Relaxed structures from a DFT study of a vacancy on Ga's site in Ga2O3 (C2/m); octahedral Ga site

They can include metastable forms, forms that only their symmetry keeps from distorting, and reference structures, such as a clean host or a free molecule. Many lattices were held, and may come from another functional.

A supercell with the defect (35 Ga and 54 O atoms, charge -3), relaxed in r2SCAN:
89
Lattice="0 9.1397 0 7.5287 4.5699 -5.651 -10.8849 0 -5.6579" pbc="T T T"
O -3.596 6.074 -9.888
O -3.621 9.142 -9.906
O -3.596 12.211 -9.889
Ga -2.477 4.573 -9.64
Ga -2.604 7.609 -9.613
Ga -2.606 10.675 -9.614
O -5.897 4.574 -9.079
O -5.869 7.611 -9.091
O 0.25 9.144 -9.133
O -5.866 10.676 -9.09
O -0.079 6.323 -8.998
O -0.075 11.968 -8.999
O -2.173 4.572 -7.825
O -2.26 7.652 -7.813
O -2.26 10.633 -7.814
Ga 0.667 6.1 -7.403
Ga 0.696 9.144 -7.365
Ga 0.668 12.187 -7.403
Ga -5.45 4.573 -7.281
Ga -5.463 7.605 -7.276
Ga -5.463 10.682 -7.276
O -4.426 3.061 -7.015
O 1.676 4.574 -7.042
O -4.426 6.086 -7.016
O 1.706 7.619 -7.008
O -4.488 9.144 -7
O 1.706 10.668 -7.008
Ga -8.627 1.496 -6.654
Ga -2.526 3.045 -6.696
Ga -8.673 4.571 -6.69
Ga 3.598 4.573 -6.697
Ga -2.527 6.1 -6.695
Ga -8.627 7.647 -6.654
Ga 3.609 7.617 -6.679
Ga -2.584 9.143 -6.65
Ga 3.61 10.668 -6.679
O -6.812 1.735 -6.096
O -6.811 7.409 -6.097
O -0.634 3.05 -6.001
O -6.79 4.572 -6.012
O 5.519 4.574 -5.988
O -0.633 6.094 -6.001
O 5.513 7.617 -5.989
O -0.634 9.143 -6.02
O 5.513 10.669 -5.99
O -8.988 9.143 -5.475
O -8.898 3.089 -5.336
O -2.707 4.573 -5.274
O -8.898 6.057 -5.335
O 3.454 6.089 -5.275
O -2.689 7.611 -5.271
O 3.463 9.143 -5.279
O -2.689 10.674 -5.271
O 3.454 12.197 -5.274
Ga -6.968 2.972 -4.605
Ga -0.81 4.573 -4.629
Ga 5.384 6.088 -4.576
Ga -6.968 6.176 -4.604
Ga -0.805 7.619 -4.618
Ga 5.367 9.143 -4.57
Ga -0.805 10.667 -4.618
Ga 5.384 12.2 -4.576
O 1.098 4.572 -4.313
O 1.107 7.624 -4.298
O 1.107 10.66 -4.298
O -5.025 3.035 -4.232
O -5.025 6.107 -4.232
O -5 9.14 -4.198
Ga -4.058 1.487 -3.962
Ga 2.09 3.052 -3.991
Ga -4.057 4.571 -3.97
Ga 2.09 6.093 -3.991
Ga -4.058 7.654 -3.962
Ga 2.106 9.142 -3.984
O -1.159 3.054 -3.452
O -1.16 6.092 -3.452
O -1.143 9.143 -3.443
O -3.527 1.538 -2.174
O 2.507 3.06 -2.227
O -3.546 4.572 -2.191
O 2.507 6.083 -2.227
O -3.527 7.606 -2.173
O 2.63 9.141 -2.247
Ga -0.695 3.048 -1.672
Ga -0.695 6.099 -1.672
Ga -0.663 9.143 -1.652
O 0.303 1.54 -1.429
O 0.275 4.573 -1.395
O 0.303 7.607 -1.429

A supercell with the defect (63 Ga and 96 O atoms, charge -3), relaxed in r2SCAN:
159
Lattice="0 -12.1863 0 10.8849 0 5.6579 -2.7817 -6.0931 11.3065" pbc="T T T"
O -0.256 -10.683 1.42
O -0.294 -7.626 1.398
O -0.294 -4.561 1.398
O -0.256 -1.503 1.42
Ga 0.868 -12.186 1.663
Ga 0.744 -9.155 1.687
Ga 0.699 -6.093 1.667
Ga 0.744 -3.032 1.687
O 3.59 -7.594 2.185
O 3.59 -4.593 2.185
O 3.249 -10.429 2.327
O 3.249 -1.757 2.326
O 1.14 -12.186 3.486
O 1.069 -9.108 3.492
O 1.148 -6.093 3.454
O 1.069 -3.078 3.492
Ga 4.007 -10.665 3.917
Ga 4.007 -1.521 3.916
Ga 4.045 -7.634 3.956
Ga 4.045 -4.552 3.955
O 5.015 -12.186 4.274
O 5.048 -9.15 4.305
O 5.036 -6.093 4.28
O 5.048 -3.037 4.305
Ga 0.822 -13.714 4.617
Ga 6.944 -12.187 4.589
Ga 0.822 -10.657 4.617
Ga 6.951 -9.15 4.614
Ga 0.798 -7.602 4.629
Ga 6.941 -6.093 4.614
Ga 0.799 -4.583 4.629
Ga 6.951 -3.037 4.614
O 2.706 -13.71 5.322
O 8.868 -12.186 5.308
O 2.706 -10.662 5.322
O 8.858 -9.139 5.308
O 2.711 -7.617 5.288
O 8.838 -6.093 5.305
O 2.711 -4.57 5.288
O 8.858 -3.047 5.309
O 0.64 -12.186 6.033
O 6.809 -10.672 6.021
O 0.639 -9.13 6.037
O 6.796 -7.62 6.022
O 0.646 -6.093 6.015
O 6.796 -4.567 6.022
O 0.639 -3.056 6.037
O 6.809 -1.514 6.021
Ga 2.547 -12.187 6.701
Ga 8.731 -10.675 6.703
Ga 2.546 -9.146 6.704
Ga 8.694 -7.624 6.704
Ga 2.557 -6.093 6.705
Ga 8.694 -4.563 6.704
Ga 2.547 -3.041 6.704
Ga 8.731 -1.511 6.703
O -1.708 -13.702 7.014
O 4.465 -12.186 7.044
O -1.708 -10.67 7.014
O 4.468 -9.145 7.039
O -1.705 -7.612 7.004
O 4.475 -6.093 7.018
O -1.705 -4.574 7.004
O 4.468 -3.042 7.039
Ga -0.718 -15.232 7.325
Ga 5.467 -13.707 7.318
Ga -0.704 -12.186 7.328
Ga 5.467 -10.666 7.318
Ga -0.718 -9.14 7.325
Ga 5.454 -7.619 7.329
Ga -0.704 -6.093 7.324
Ga 5.454 -4.567 7.329
O 2.198 -13.708 7.873
O 8.325 -12.186 7.87
O 2.198 -10.665 7.873
O 8.331 -9.149 7.866
O 2.233 -7.618 7.855
O 8.318 -6.093 7.86
O 2.233 -4.569 7.855
O 8.331 -3.037 7.866
O -0.278 -15.216 9.082
O 5.938 -13.708 9.098
O -0.255 -12.186 9.098
O 5.938 -10.664 9.098
O -0.279 -9.156 9.082
O 5.935 -7.608 9.101
O -0.154 -6.093 9.052
O 5.936 -4.577 9.101
Ga 8.799 -12.186 9.642
Ga 8.8 -9.141 9.644
Ga 8.754 -6.093 9.645
Ga 8.8 -3.046 9.644
Ga 2.648 -13.716 9.659
Ga 2.648 -10.658 9.659
Ga 2.633 -7.625 9.67
Ga 2.632 -4.562 9.67
O 3.679 -15.225 9.911
O 3.662 -12.187 9.918
O 3.679 -9.148 9.911
O 3.647 -6.093 9.903
O 9.778 -13.708 9.963
O 9.778 -10.664 9.963
O 9.759 -7.601 9.951
O 9.759 -4.585 9.951
Ga -0.523 -16.79 10.303
Ga 5.564 -15.236 10.262
Ga -0.581 -13.718 10.271
Ga 5.557 -12.186 10.256
Ga -0.581 -10.654 10.271
Ga 5.564 -9.136 10.262
Ga -0.523 -7.582 10.303
Ga 5.535 -6.093 10.281
O 1.293 -16.531 10.858
O 7.453 -15.226 10.947
O 1.312 -13.661 10.939
O 7.445 -12.186 10.945
O 1.312 -10.712 10.939
O 7.453 -9.147 10.947
O 1.293 -7.842 10.857
O 7.43 -6.093 10.959
O -0.886 -6.093 11.489
O -0.788 -15.174 11.634
O -0.788 -9.198 11.634
O 5.389 -13.709 11.664
O -0.77 -12.187 11.657
O 5.389 -10.664 11.664
O 5.398 -7.634 11.662
O 5.398 -4.553 11.662
Ga 7.273 -13.708 12.347
Ga 1.157 -12.187 12.327
Ga 7.273 -10.664 12.347
Ga 1.122 -15.331 12.372
Ga 1.123 -9.042 12.371
Ga 7.264 -7.614 12.368
Ga 7.264 -4.572 12.368
O 3.058 -15.244 12.714
O 3.087 -12.187 12.685
O 3.059 -9.13 12.714
O 3.082 -6.094 12.72
Ga 4.023 -16.799 12.981
Ga 4.048 -13.725 12.983
Ga 4.048 -10.648 12.983
Ga 4.023 -7.575 12.981
O 6.92 -15.222 13.512
O 6.906 -12.186 13.506
O 6.92 -9.15 13.512
O 6.928 -6.093 13.53
O 4.554 -16.745 14.769
O 4.534 -13.708 14.764
O 4.534 -10.665 14.764
O 4.554 -7.629 14.769
Ga 7.408 -15.232 15.29
Ga 7.378 -12.186 15.285
Ga 7.408 -9.14 15.29
Ga 7.442 -6.093 15.314
O 8.406 -16.738 15.533
O 8.406 -7.634 15.533
O 8.372 -13.695 15.573
O 8.372 -10.677 15.574

A supercell with the defect (35 Ga and 54 O atoms, charge -3), relaxed in HSE06:
89
Lattice="0 9.1259 0 7.529 4.563 -5.6313 -10.8985 0 -5.6559" pbc="T T T"
O -3.63 6.066 -9.882
O -3.655 9.125 -9.897
O -3.63 12.185 -9.883
Ga -2.53 4.563 -9.638
Ga -2.645 7.597 -9.608
Ga -2.646 10.654 -9.609
O -5.908 4.563 -9.065
O -5.883 7.596 -9.077
O 0.259 9.127 -9.118
O -5.88 10.657 -9.076
O -0.067 6.319 -8.972
O -0.065 11.936 -8.972
O -2.216 4.562 -7.83
O -2.298 7.636 -7.814
O -2.298 10.615 -7.815
Ga 0.659 6.09 -7.382
Ga 0.688 9.126 -7.354
Ga 0.66 12.163 -7.382
Ga -5.468 4.563 -7.272
Ga -5.482 7.589 -7.266
Ga -5.482 10.664 -7.265
O -4.45 3.054 -7.008
O 1.657 4.564 -7.028
O -4.451 6.073 -7.009
O 1.69 7.607 -6.988
O -4.516 9.126 -6.992
O 1.69 10.647 -6.987
Ga -8.654 1.49 -6.652
Ga -2.547 3.038 -6.698
Ga -8.7 4.563 -6.688
Ga 3.578 4.563 -6.687
Ga -2.548 6.087 -6.698
Ga -8.654 7.635 -6.651
Ga 3.591 7.603 -6.668
Ga -2.605 9.126 -6.651
Ga 3.591 10.648 -6.668
O -6.841 1.742 -6.109
O -6.84 7.384 -6.109
O -0.656 3.045 -6.001
O -6.817 4.563 -6.024
O 5.498 4.563 -5.982
O -0.655 6.08 -6.001
O 5.493 7.603 -5.984
O -0.653 9.126 -6.026
O 5.493 10.65 -5.984
O -9.02 9.127 -5.471
O -8.926 3.082 -5.327
O -2.724 4.563 -5.267
O -8.926 6.045 -5.327
O 3.435 6.076 -5.255
O -2.702 7.596 -5.266
O 3.446 9.126 -5.259
O -2.703 10.655 -5.266
O 3.435 12.176 -5.254
Ga -6.986 2.961 -4.602
Ga -0.83 4.563 -4.622
Ga 5.362 6.076 -4.564
Ga -6.986 6.166 -4.602
Ga -0.823 7.604 -4.615
Ga 5.348 9.126 -4.556
Ga -0.823 10.648 -4.615
Ga 5.362 12.177 -4.564
O 1.08 4.562 -4.311
O 1.09 7.61 -4.294
O 1.09 10.641 -4.294
O -5.034 3.027 -4.24
O -5.034 6.097 -4.24
O -4.99 9.124 -4.201
Ga -4.073 1.486 -3.965
Ga 2.063 3.045 -3.986
Ga -4.081 4.562 -3.976
Ga 2.063 6.08 -3.986
Ga -4.072 7.637 -3.964
Ga 2.08 9.125 -3.982
O -1.162 3.046 -3.447
O -1.163 6.08 -3.447
O -1.147 9.126 -3.442
O -3.561 1.534 -2.177
O 2.469 3.054 -2.227
O -3.581 4.563 -2.199
O 2.469 6.072 -2.227
O -3.561 7.591 -2.177
O 2.594 9.125 -2.249
Ga -0.705 3.04 -1.67
Ga -0.705 6.087 -1.67
Ga -0.678 9.126 -1.653
O 0.278 1.533 -1.423
O 0.252 4.564 -1.39
O 0.278 7.594 -1.424

A supercell with the defect (35 Ga and 54 O atoms, charge -3), relaxed in PBEsol:
89
Lattice="0 9.148 0 7.5225 4.574 -5.6366 -10.8866 0 -5.6577" pbc="T T T"
O -3.618 6.076 -9.88
O -3.642 9.146 -9.899
O -3.618 12.218 -9.881
Ga -2.503 4.573 -9.636
Ga -2.629 7.613 -9.607
Ga -2.631 10.681 -9.607
O -5.924 4.575 -9.074
O -5.896 7.615 -9.087
O 0.227 9.15 -9.124
O -5.893 10.683 -9.087
O -0.109 6.325 -8.992
O -0.104 11.98 -8.994
O -2.184 4.572 -7.824
O -2.275 7.656 -7.809
O -2.275 10.639 -7.81
Ga 0.647 6.104 -7.402
Ga 0.682 9.149 -7.359
Ga 0.648 12.195 -7.402
Ga -5.465 4.575 -7.28
Ga -5.48 7.608 -7.276
Ga -5.48 10.69 -7.275
O -4.445 3.061 -7.015
O 1.651 4.576 -7.039
O -4.445 6.088 -7.016
O 1.685 7.621 -7.003
O -4.511 9.149 -7
O 1.686 10.677 -7.002
Ga -8.64 1.495 -6.658
Ga -2.544 3.044 -6.698
Ga -8.687 4.574 -6.696
Ga 3.575 4.574 -6.693
Ga -2.544 6.102 -6.698
Ga 3.589 7.62 -6.676
Ga -8.64 7.653 -6.657
Ga -2.604 9.147 -6.651
Ga 3.589 10.675 -6.675
O -6.827 1.73 -6.093
O -6.826 7.416 -6.094
O -0.652 3.05 -5.997
O -6.805 4.573 -6.011
O 5.499 4.574 -5.979
O -0.651 6.095 -5.997
O 5.494 7.62 -5.981
O -0.651 9.147 -6.016
O 5.494 10.676 -5.981
O -9.002 9.149 -5.48
O -8.914 3.089 -5.34
O -2.726 4.574 -5.277
O -8.914 6.061 -5.34
O 3.433 6.09 -5.271
O -2.707 7.616 -5.272
O 3.442 9.148 -5.275
O -2.708 10.68 -5.272
O 3.433 12.206 -5.27
Ga -6.983 2.972 -4.604
Ga -0.83 4.574 -4.625
Ga 5.363 6.09 -4.568
Ga -6.982 6.18 -4.602
Ga -0.823 7.623 -4.614
Ga 5.348 9.149 -4.562
Ga -0.823 10.673 -4.614
Ga 5.363 12.208 -4.568
O 1.08 4.573 -4.311
O 1.091 7.628 -4.295
O 1.091 10.665 -4.295
O -5.039 3.033 -4.233
O -5.038 6.112 -4.234
O -5.023 9.145 -4.2
Ga -4.077 1.481 -3.963
Ga 2.068 3.052 -3.988
Ga -4.077 4.572 -3.972
Ga 2.068 6.095 -3.988
Ga -4.076 7.663 -3.963
Ga 2.086 9.147 -3.979
O -1.184 3.054 -3.452
O -1.184 6.095 -3.452
O -1.165 9.148 -3.442
O -3.534 1.535 -2.179
O 2.498 3.06 -2.227
O -3.554 4.573 -2.198
O 2.498 6.087 -2.227
O -3.534 7.611 -2.178
O 2.626 9.146 -2.247
Ga -0.706 3.048 -1.676
Ga -0.706 6.102 -1.676
Ga -0.674 9.149 -1.654
O 0.289 1.539 -1.433
O 0.26 4.575 -1.4
O 0.289 7.611 -1.433
